Relaxed structures: Be2La2O5

In Be2La2O5, one O atom in 20 (site 3 of 4) was replaced by N, F or P. All runs used one cell of 36 atoms, in which the atoms and the lattice relaxed.

Be2La2O5 (C2/c), relaxed in r2SCAN:
{"group": "C2/c", "cell": {"a": 7.534, "b": 7.35, "c": 7.432, "beta": 91.55}, "sites": [["Be", "8f", 0.0306, 0.2176, 0.9695], ["La", "8f", 0.2369, 0.4646, 0.6957], ["O", "4a", 0, 0, 0], ["O", "4c", 0.25, 0.25, 0], ["O", "4e", 0, 0.2507, 0.75], ["O", "8f", 0.0983, 0.3434, 0.4167]]}

Be2La2O5 (C2/c), relaxed in PBEsol:
{"group": "C2/c", "cell": {"a": 7.501, "b": 7.299, "c": 7.383, "beta": 91.41}, "sites": [["Be", "8f", 0.0303, 0.2187, 0.97], ["La", "8f", 0.2378, 0.4638, 0.6955], ["O", "4a", 0, 0, 0], ["O", "4c", 0.25, 0.25, 0], ["O", "4e", 0, 0.252, 0.75], ["O", "8f", 0.1005, 0.3445, 0.4152]]}

Be2La2O5 (C2/c), relaxed in r2SCAN+D3(BJ):
{"group": "C2/c", "cell": {"a": 7.498, "b": 7.324, "c": 7.408, "beta": 91.72}, "sites": [["Be", "8f", 0.0306, 0.2177, 0.9696], ["La", "8f", 0.2375, 0.4647, 0.6968], ["O", "4a", 0, 0, 0], ["O", "4c", 0.25, 0.25, 0], ["O", "4e", 0, 0.2501, 0.75], ["O", "8f", 0.0981, 0.3436, 0.4165]]}

N substituting for O (site 3 of 4) in Be2La2O5 (C2/c), 1 in 20, spin-polarized, relaxed in r2SCAN:
{"group": "C2", "cell": {"a": 16.611, "b": 7.328, "c": 7.569, "beta": 116.02}, "sites": [["Be", "4c", 0.1096, 0.6569, 0.5793], ["Be", "4c", 0.1129, 0.1555, 0.0809], ["Be", "4c", 0.1388, 0.5939, 0.1713], ["Be", "4c", 0.1419, 0.0919, 0.6724], ["La", "4c", 0.0284, 0.4094, 0.7632], ["La", "4c", 0.0285, 0.9126, 0.2673], ["La", "4c", 0.2219, 0.8365, 0.9871], ["La", "4c", 0.222, 0.3382, 0.4837], ["N", "2a", 0, 0.1322, 0], ["O", "2b", 0, 0.6248, 0.5], ["O", "4c", 0.083, 0.7211, 0.9856], ["O", "4c", 0.0837, 0.2174, 0.4867], ["O", "4c", 0.1234, 0.3752, 0.1234], ["O", "4c", 0.124, 0.6247, 0.3748], ["O", "4c", 0.125, 0.8749, 0.6247], ["O", "4c", 0.13, 0.1262, 0.8783], ["O", "4c", 0.1661, 0.5321, 0.7664], ["O", "4c", 0.1697, 0.0314, 0.2685], ["O", "4c", 0.2487, 0.6236, 0.2525]]}

N substituting for O (site 3 of 4) in Be2La2O5 (C2/c), 1 in 20, spin-polarized, relaxed in PBEsol:
{"group": "C2", "cell": {"a": 16.522, "b": 7.276, "c": 7.534, "beta": 116.19}, "sites": [["Be", "4c", 0.1097, 0.6556, 0.579], ["Be", "4c", 0.1127, 0.1539, 0.0799], ["Be", "4c", 0.1386, 0.5954, 0.1707], ["Be", "4c", 0.1418, 0.0929, 0.6712], ["La", "4c", 0.0283, 0.4101, 0.7641], ["La", "4c", 0.0288, 0.9143, 0.2666], ["La", "4c", 0.222, 0.836, 0.986], ["La", "4c", 0.2223, 0.3374, 0.482], ["N", "2a", 0, 0.1336, 0], ["O", "2b", 0, 0.6246, 0.5], ["O", "4c", 0.0821, 0.7224, 0.9827], ["O", "4c", 0.083, 0.2184, 0.483], ["O", "4c", 0.1237, 0.623, 0.3739], ["O", "4c", 0.1248, 0.375, 0.1224], ["O", "4c", 0.1265, 0.8745, 0.6233], ["O", "4c", 0.1295, 0.1248, 0.8768], ["O", "4c", 0.1667, 0.5309, 0.7694], ["O", "4c", 0.1705, 0.0301, 0.2706], ["O", "4c", 0.2486, 0.6259, 0.2526]]}

N substituting for O (site 3 of 4) in Be2La2O5 (C2/c), 1 in 20, spin-polarized, relaxed in r2SCAN+D3(BJ):
{"group": "C2", "cell": {"a": 16.529, "b": 7.303, "c": 7.533, "beta": 115.85}, "sites": [["Be", "4c", 0.1096, 0.6568, 0.5793], ["Be", "4c", 0.1128, 0.1552, 0.0809], ["Be", "4c", 0.1387, 0.5941, 0.1713], ["Be", "4c", 0.1419, 0.0922, 0.6725], ["La", "4c", 0.0278, 0.4093, 0.7633], ["La", "4c", 0.0279, 0.9125, 0.2673], ["La", "4c", 0.2224, 0.8366, 0.987], ["La", "4c", 0.2225, 0.3383, 0.4835], ["N", "2a", 0, 0.1319, 0], ["O", "2b", 0, 0.6253, 0.5], ["O", "4c", 0.0829, 0.7213, 0.9856], ["O", "4c", 0.0837, 0.2178, 0.4869], ["O", "4c", 0.1231, 0.3752, 0.1235], ["O", "4c", 0.124, 0.6248, 0.3749], ["O", "4c", 0.1249, 0.875, 0.6249], ["O", "4c", 0.1299, 0.1262, 0.8784], ["O", "4c", 0.1662, 0.532, 0.7664], ["O", "4c", 0.1698, 0.0313, 0.2685], ["O", "4c", 0.2486, 0.6229, 0.2525]]}

F substituting for O (site 3 of 4) in Be2La2O5 (C2/c), 1 in 20, relaxed in r2SCAN:
36
Lattice="0.0004 7.3791 0.0004 -7.5379 -0.0004 0.0558 3.5756 -3.6889 7.4177" pbc="T T T"
O 0.001 0.004 0.014
O -1.896 5.545 0.029
O -5.642 1.849 0.072
Be -4.052 2.118 0.077
O -3.761 3.676 0.077
Be -0.248 5.776 0.211
O -0.756 2.544 0.623
O -4.545 6.207 0.664
La -1.949 0.229 1.502
La -5.817 3.976 1.506
F -3.825 1.854 1.899
O -0.057 5.566 1.87
La -5.697 0.226 2.296
La -1.836 3.978 2.291
O -3.115 -1.163 3.131
O 0.635 2.554 3.119
Be 0.131 -1.599 3.529
O 1.777 -1.829 3.718
O -0.12 0.01 3.717
O -2.014 1.854 3.73
Be -3.604 2.123 3.719
O -3.895 3.681 3.715
Be -0.337 1.613 3.964
Be -4.111 5.295 3.977
O -4.618 1.146 4.352
O -0.843 4.844 4.364
La -2.122 -0.268 5.186
La 1.628 3.449 5.187
O -3.913 -1.859 5.616
O -0.162 1.829 5.599
La 1.834 -0.239 5.973
La -1.953 3.421 6.029
O 0.534 -2.552 6.863
O -3.241 1.146 6.85
Be -3.741 -2.08 7.25
Be 0.032 1.602 7.238

F substituting for O (site 3 of 4) in Be2La2O5 (C2/c), 1 in 20, relaxed in PBEsol:
36
Lattice="-0.0001 7.3279 0 -7.5075 0.0001 0.0481 3.5686 -3.664 7.3622" pbc="T T T"
O 0.007 0.007 0.023
O -1.887 5.512 0.022
O -5.62 1.838 0.067
Be -4.028 2.096 0.076
O -3.74 3.655 0.086
Be -0.244 5.729 0.204
O -0.765 2.542 0.63
O -4.544 6.18 0.667
La -1.931 0.231 1.49
La -5.787 3.955 1.49
F -3.81 1.822 1.88
O -0.057 5.52 1.855
La -5.687 0.23 2.269
La -1.834 3.956 2.269
O -3.078 -1.146 3.091
O 0.651 2.545 3.082
Be 0.131 -1.598 3.507
O 1.773 -1.816 3.69
O -0.12 0.009 3.685
O -2.001 1.839 3.693
Be -3.593 2.097 3.682
O -3.881 3.656 3.671
Be -0.334 1.611 3.927
Be -4.089 5.266 3.935
O -4.616 1.123 4.32
O -0.851 4.797 4.344
La -2.102 -0.272 5.145
La 1.634 3.418 5.146
O -3.892 -1.84 5.566
O -0.159 1.824 5.555
La 1.824 -0.246 5.928
La -1.949 3.392 5.975
O 0.564 -2.542 6.8
O -3.204 1.129 6.778
Be -3.718 -2.055 7.194
Be 0.036 1.601 7.186

F substituting for O (site 3 of 4) in Be2La2O5 (C2/c), 1 in 20, relaxed in r2SCAN+D3(BJ):
36
Lattice="-0.0003 7.3541 0.0006 -7.5036 0.0003 0.0646 3.5508 -3.6766 7.3851" pbc="T T T"
O 0 0.005 0.012
O -1.887 5.527 0.027
O -5.618 1.844 0.08
Be -4.033 2.111 0.087
O -3.744 3.666 0.084
Be -0.248 5.757 0.21
O -0.752 2.54 0.624
O -4.521 6.194 0.67
La -1.943 0.227 1.504
La -5.789 3.962 1.516
F -3.812 1.853 1.896
O -0.061 5.552 1.864
La -5.679 0.226 2.288
La -1.834 3.962 2.277
O -3.105 -1.156 3.122
O 0.629 2.544 3.104
Be 0.127 -1.596 3.516
O 1.765 -1.826 3.701
O -0.121 0.007 3.71
O -2.008 1.845 3.712
Be -3.593 2.113 3.704
O -3.881 3.668 3.705
Be -0.341 1.608 3.948
Be -4.097 5.278 3.967
O -4.6 1.138 4.342
O -0.843 4.823 4.351
La -2.116 -0.264 5.177
La 1.619 3.437 5.173
O -3.903 -1.856 5.599
O -0.172 1.821 5.577
La 1.812 -0.239 5.941
La -1.957 3.412 6
O 0.525 -2.542 6.835
O -3.232 1.144 6.826
Be -3.733 -2.07 7.228
Be 0.023 1.6 7.21

P substituting for O (site 3 of 4) in Be2La2O5 (C2/c), 1 in 20, spin-polarized, relaxed in r2SCAN:
{"group": "C2", "cell": {"a": 17.044, "b": 7.367, "c": 7.696, "beta": 115.72}, "sites": [["Be", "4c", 0.1143, 0.0893, 0.6611], ["Be", "4c", 0.1387, 0.5956, 0.1944], ["Be", "4c", 0.1424, 0.1618, 0.1209], ["Be", "4c", 0.147, 0.6612, 0.6278], ["La", "4c", 0.0329, 0.8419, 0.7987], ["La", "4c", 0.0423, 0.3358, 0.3331], ["La", "4c", 0.2165, 0.4003, 0.9497], ["La", "4c", 0.2186, 0.9266, 0.4597], ["O", "2b", 0, 0.1001, 0.5], ["O", "4c", 0.083, 0.5327, 0.6741], ["O", "4c", 0.0836, 0.0463, 0.1962], ["O", "4c", 0.116, 0.1413, 0.8789], ["O", "4c", 0.1373, 0.877, 0.6656], ["O", "4c", 0.1389, 0.6426, 0.4004], ["O", "4c", 0.1567, 0.3821, 0.1951], ["O", "4c", 0.1673, 0.7218, 0.0693], ["O", "4c", 0.1714, 0.2135, 0.5904], ["O", "4c", 0.2483, 0.1068, 0.2349], ["P", "2a", 0, 0.5463, 0]]}

P substituting for O (site 3 of 4) in Be2La2O5 (C2/c), 1 in 20, spin-polarized, relaxed in PBEsol:
{"group": "C2", "cell": {"a": 16.858, "b": 7.31, "c": 7.673, "beta": 115.72}, "sites": [["Be", "4c", 0.1142, 0.0906, 0.6618], ["Be", "4c", 0.1374, 0.5985, 0.1937], ["Be", "4c", 0.1412, 0.1607, 0.1201], ["Be", "4c", 0.1472, 0.6612, 0.6292], ["La", "4c", 0.0328, 0.8378, 0.7982], ["La", "4c", 0.0416, 0.3337, 0.3319], ["La", "4c", 0.2164, 0.4017, 0.9523], ["La", "4c", 0.2191, 0.9279, 0.4615], ["O", "2b", 0, 0.0974, 0.5], ["O", "4c", 0.0819, 0.5333, 0.6768], ["O", "4c", 0.0826, 0.0441, 0.198], ["O", "4c", 0.1148, 0.1434, 0.8787], ["O", "4c", 0.1372, 0.6451, 0.4004], ["O", "4c", 0.1398, 0.8779, 0.6716], ["O", "4c", 0.1562, 0.3822, 0.1969], ["O", "4c", 0.1678, 0.722, 0.067], ["O", "4c", 0.1723, 0.2154, 0.5897], ["O", "4c", 0.2478, 0.1052, 0.2345], ["P", "2a", 0, 0.5413, 0]]}

P substituting for O (site 3 of 4) in Be2La2O5 (C2/c), 1 in 20, spin-polarized, relaxed in r2SCAN+D3(BJ):
{"group": "C2", "cell": {"a": 16.98, "b": 7.343, "c": 7.667, "beta": 115.82}, "sites": [["Be", "4c", 0.1145, 0.0893, 0.6619], ["Be", "4c", 0.1381, 0.5962, 0.1945], ["Be", "4c", 0.1419, 0.1617, 0.1201], ["Be", "4c", 0.1471, 0.6615, 0.6287], ["La", "4c", 0.032, 0.8406, 0.7972], ["La", "4c", 0.0417, 0.3349, 0.3325], ["La", "4c", 0.2174, 0.4006, 0.9523], ["La", "4c", 0.219, 0.9261, 0.4598], ["O", "2b", 0, 0.0971, 0.5], ["O", "4c", 0.0827, 0.5336, 0.6751], ["O", "4c", 0.0832, 0.0457, 0.1957], ["O", "4c", 0.1155, 0.1424, 0.8787], ["O", "4c", 0.1378, 0.6436, 0.4003], ["O", "4c", 0.1386, 0.8773, 0.6685], ["O", "4c", 0.1564, 0.3823, 0.1958], ["O", "4c", 0.1673, 0.7223, 0.07], ["O", "4c", 0.1716, 0.2139, 0.5909], ["O", "4c", 0.2481, 0.1071, 0.2343], ["P", "2a", 0, 0.5449, 0]]}
